Computed properties of HfGe2Si3N8 (Cc)

HfGe2Si3N8 was modelled from Ge3Si3N8 (Cc; itself made from Si3N4 by substitution) by replacing 33.3% of the Ge by Sn in an ordered pattern, then replacing Sn by Hf.

How was it computed?
Structure relaxed by r2SCAN in our DFT code. Also run on that structure: G0W0@PBEsol (VASP). Relaxed separately: PBEsol (our DFT code).

Computing times, on virtual CPUs of a shared Intel Xeon server
Method | k-points | One run
r2SCAN (our DFT code) | 4×3×3 | 2.7 min on 2 CPUs
PBEsol (our DFT code) | 4×3×3 | 3.4 min on 1 CPU
LAK (VASP) | 4×3×3 | not given
DD-r2SCANH (VASP) | 2×2×2 | not given
HSE06 (VASP) | 3×2×2 | not given
G0W0@PBEsol (VASP) | 2×2×2 | not given
One run is the wall time to compute the 28-atom cell from scratch, at fixed geometry with those k-points, plus any analysis of its bands, orbitals and charges, which differs between methods. One run of DD-r2SCANH (VASP) leaves out the run for its permittivity. Semilocal runs correct the energies, forces and stresses of HSE06 (VASP) for a coarse k-mesh, and a single run's time leaves them out.

The G0W0@PBEsol gap is rough, as its basis and k-mesh aren't fully converged.

Where are the atoms?
The crystal is monoclinic, Cc (No. 9), with a = 8.050 Å, b = 14.191 Å, c = 5.921 Å, β = 91.4°. Its sites are N 4a (0.223, 0.1573, 0.939), 4a (0.124, 0.4781, 0.476), 4a (0.151, 0.1963, 0.495), 4a (0.008, 0.0011, 0.988), 4a (0.316, 0.0088, 0.234), 4a (0.482, 0.1494, 0.632), 4a (0.366, 0.6733, 0.232), 4a (0.338, 0.3459, 0.240); Si 4a (0.020, 0.4661, 0.203), 4a (0.216, 0.0374, 0.974), 4a (0.301, 0.2045, 0.698); Hf 4a (0.158, 0.2499, 0.182); Ge 4a (0.330, 0.4154, 0.498), 4a (0.465, 0.3745, 0.005).

What does the calculation predict?
Method | Band gap (eV) | Formation energy (eV/atom) | Volume per atom (Å³) | Mean static permittivity
r2SCAN | 3.54 | −0.919 | 12.07 | 9.2
G0W0@PBEsol | 4.51 | n/a | n/a | n/a
PBEsol | 2.96 | −0.861 | 12.12 | 9.8

In r2SCAN the gap is direct; the valence edge is mainly N p; the conduction edge is mainly N s and Ge s.

What is known of its stability?
At 0 K, r2SCAN finds no imaginary vibration at the zone centre.